Relaxed structures: RhCo8S8

In RhCo8S8, one S atom in 16 (5-fold site) was replaced by N or P. All runs used one cell of 34 atoms, in which the atoms and the lattice relaxed.

RhCo8S8 (I4/mmm), relaxed in r2SCAN:
{"group": "I4/mmm", "cell": {"a": 6.937, "c": 9.809}, "sites": [["Co", "16n", 0, 0.2526, 0.3737], ["Rh", "2a", 0, 0, 0], ["S", "4d", 0, 0.5, 0.25], ["S", "4e", 0, 0, 0.2439], ["S", "8h", 0.2439, 0.2439, 0]]}

RhCo8S8 (I4/mmm), relaxed in PBEsol:
{"group": "I4/mmm", "cell": {"a": 6.89, "c": 9.742}, "sites": [["Co", "16n", 0, 0.2529, 0.3736], ["Rh", "2a", 0, 0, 0], ["S", "4d", 0, 0.5, 0.25], ["S", "4e", 0, 0, 0.243], ["S", "8h", 0.2429, 0.2429, 0]]}

RhCo8S8 (I4/mmm), relaxed in HSE06:
{"group": "I4/mmm", "cell": {"a": 6.906, "c": 9.765}, "sites": [["Co", "16n", 0, 0.2493, 0.3752], ["Rh", "2a", 0, 0, 0], ["S", "4d", 0, 0.5, 0.25], ["S", "4e", 0, 0, 0.2414], ["S", "8h", 0.2414, 0.2414, 0]]}

N substituting for S (5-fold site) in RhCo8S8 (I4/mmm), 1 in 16, relaxed in r2SCAN:
{"group": "Amm2", "cell": {"a": 9.793, "b": 9.791, "c": 9.764}, "sites": [["Co", "8f", 0.1267, 0.1263, 0.3733], ["Co", "8f", 0.127, 0.1264, 0.6261], ["Co", "8f", 0.374, 0.1268, 0.1252], ["Co", "8f", 0.3784, 0.1221, 0.8702], ["N", "2b", 0.5, 0, 0.7863], ["Rh", "2a", 0, 0, 0.9984], ["Rh", "2b", 0.5, 0, 0.493], ["S", "2a", 0, 0, 0.243], ["S", "2a", 0, 0, 0.7556], ["S", "2b", 0.5, 0, 0.2539], ["S", "4c", 0.2441, 0, 0.9976], ["S", "4c", 0.258, 0, 0.4997], ["S", "4d", 0, 0.244, 0.9995], ["S", "4e", 0.5, 0.2423, 0.4976], ["S", "8f", 0.2512, 0.2492, 0.7504]]}

N substituting for S (5-fold site) in RhCo8S8 (I4/mmm), 1 in 16, relaxed in PBEsol:
{"group": "Amm2", "cell": {"a": 9.726, "b": 9.722, "c": 9.678}, "sites": [["Co", "8f", 0.1269, 0.1263, 0.3735], ["Co", "8f", 0.127, 0.1266, 0.6267], ["Co", "8f", 0.3738, 0.1267, 0.1251], ["Co", "8f", 0.3786, 0.122, 0.8693], ["N", "2b", 0.5, 0, 0.7793], ["Rh", "2a", 0, 0, 0.9986], ["Rh", "2b", 0.5, 0, 0.4957], ["S", "2a", 0, 0, 0.2421], ["S", "2a", 0, 0, 0.757], ["S", "2b", 0.5, 0, 0.2559], ["S", "4c", 0.2434, 0, 0.997], ["S", "4c", 0.2592, 0, 0.5006], ["S", "4d", 0, 0.2429, 0.9997], ["S", "4e", 0.5, 0.2415, 0.4978], ["S", "8f", 0.2515, 0.2495, 0.7507]]}

N substituting for S (5-fold site) in RhCo8S8 (I4/mmm), 1 in 16, relaxed in HSE06 (doubtful: this method may have relaxed the cell to another structure than the given one):
{"group": "Amm2", "cell": {"a": 9.77, "b": 9.782, "c": 9.639}, "sites": [["Co", "8f", 0.1235, 0.1248, 0.6246], ["Co", "8f", 0.1255, 0.1246, 0.374], ["Co", "8f", 0.3754, 0.1198, 0.1266], ["Co", "8f", 0.3808, 0.1163, 0.869], ["N", "2b", 0.5, 0, 0.7524], ["Rh", "2a", 0, 0, 0.997], ["Rh", "2b", 0.5, 0, 0.5136], ["S", "2a", 0, 0, 0.2392], ["S", "2a", 0, 0, 0.7584], ["S", "2b", 0.5, 0, 0.2671], ["S", "4c", 0.2409, 0, 0.9958], ["S", "4c", 0.2599, 0, 0.5037], ["S", "4d", 0, 0.2404, 0.998], ["S", "4e", 0.5, 0.2431, 0.5019], ["S", "8f", 0.2536, 0.2473, 0.7492]]}

P substituting for S (5-fold site) in RhCo8S8 (I4/mmm), 1 in 16, relaxed in r2SCAN:
{"group": "Amm2", "cell": {"a": 9.801, "b": 9.8, "c": 9.83}, "sites": [["Co", "8f", 0.1259, 0.1263, 0.626], ["Co", "8f", 0.1268, 0.1266, 0.3735], ["Co", "8f", 0.3736, 0.1267, 0.8749], ["Co", "8f", 0.3739, 0.1258, 0.1262], ["P", "2b", 0.5, 0, 0.7417], ["Rh", "2a", 0, 0, 0.9996], ["Rh", "2b", 0.5, 0, 0.5027], ["S", "2a", 0, 0, 0.2438], ["S", "2a", 0, 0, 0.7562], ["S", "2b", 0.5, 0, 0.256], ["S", "4c", 0.2433, 0, 0.9994], ["S", "4c", 0.2568, 0, 0.5007], ["S", "4d", 0, 0.2436, 0.9997], ["S", "4e", 0.5, 0.2429, 0.5003], ["S", "8f", 0.2513, 0.2492, 0.7495]]}

P substituting for S (5-fold site) in RhCo8S8 (I4/mmm), 1 in 16, relaxed in PBEsol:
{"group": "Amm2", "cell": {"a": 9.734, "b": 9.732, "c": 9.766}, "sites": [["Co", "8f", 0.1261, 0.1265, 0.6257], ["Co", "8f", 0.127, 0.1268, 0.3729], ["Co", "8f", 0.3733, 0.127, 0.8755], ["Co", "8f", 0.3737, 0.1259, 0.1268], ["P", "2b", 0.5, 0, 0.7408], ["Rh", "2a", 0, 0, 0.9995], ["Rh", "2b", 0.5, 0, 0.5015], ["S", "2a", 0, 0, 0.2426], ["S", "2a", 0, 0, 0.7567], ["S", "2b", 0.5, 0, 0.2574], ["S", "4c", 0.2423, 0, 0.9996], ["S", "4c", 0.2577, 0, 0.5004], ["S", "4d", 0, 0.2427, 0.9993], ["S", "4e", 0.5, 0.2421, 0.5007], ["S", "8f", 0.2514, 0.2487, 0.7495]]}

P substituting for S (5-fold site) in RhCo8S8 (I4/mmm), 1 in 16, relaxed in HSE06:
{"group": "Amm2", "cell": {"a": 9.772, "b": 9.776, "c": 9.827}, "sites": [["Co", "8f", 0.1239, 0.1248, 0.6234], ["Co", "8f", 0.125, 0.1245, 0.3748], ["Co", "8f", 0.3742, 0.1263, 0.8808], ["Co", "8f", 0.375, 0.1244, 0.1214], ["P", "2b", 0.5, 0, 0.7434], ["Rh", "2a", 0, 0, 0.9986], ["Rh", "2b", 0.5, 0, 0.5037], ["S", "2a", 0, 0, 0.2399], ["S", "2a", 0, 0, 0.7583], ["S", "2b", 0.5, 0, 0.2583], ["S", "4c", 0.2389, 0, 0.9989], ["S", "4c", 0.259, 0, 0.5013], ["S", "4d", 0, 0.2413, 0.9987], ["S", "4e", 0.5, 0.2389, 0.5014], ["S", "8f", 0.2525, 0.2487, 0.749]]}

P substituting for S (5-fold site) in RhCo8S8 (I4/mmm), 1 in 16, relaxed in HISS:
{"group": "Amm2", "cell": {"a": 9.783, "b": 9.766, "c": 9.83}, "sites": [["Co", "8f", 0.1209, 0.1251, 0.6233], ["Co", "8f", 0.1215, 0.1245, 0.3751], ["Co", "8f", 0.3751, 0.1259, 0.8829], ["Co", "8f", 0.3755, 0.1243, 0.1187], ["P", "2b", 0.5, 0, 0.7448], ["Rh", "2a", 0, 0, 0.998], ["Rh", "2b", 0.5, 0, 0.5048], ["S", "2a", 0, 0, 0.238], ["S", "2a", 0, 0, 0.7595], ["S", "2b", 0.5, 0, 0.2586], ["S", "4c", 0.2386, 0, 0.9975], ["S", "4c", 0.2593, 0, 0.5021], ["S", "4d", 0, 0.2394, 0.9988], ["S", "4e", 0.5, 0.2378, 0.5008], ["S", "8f", 0.2533, 0.2491, 0.7493]]}
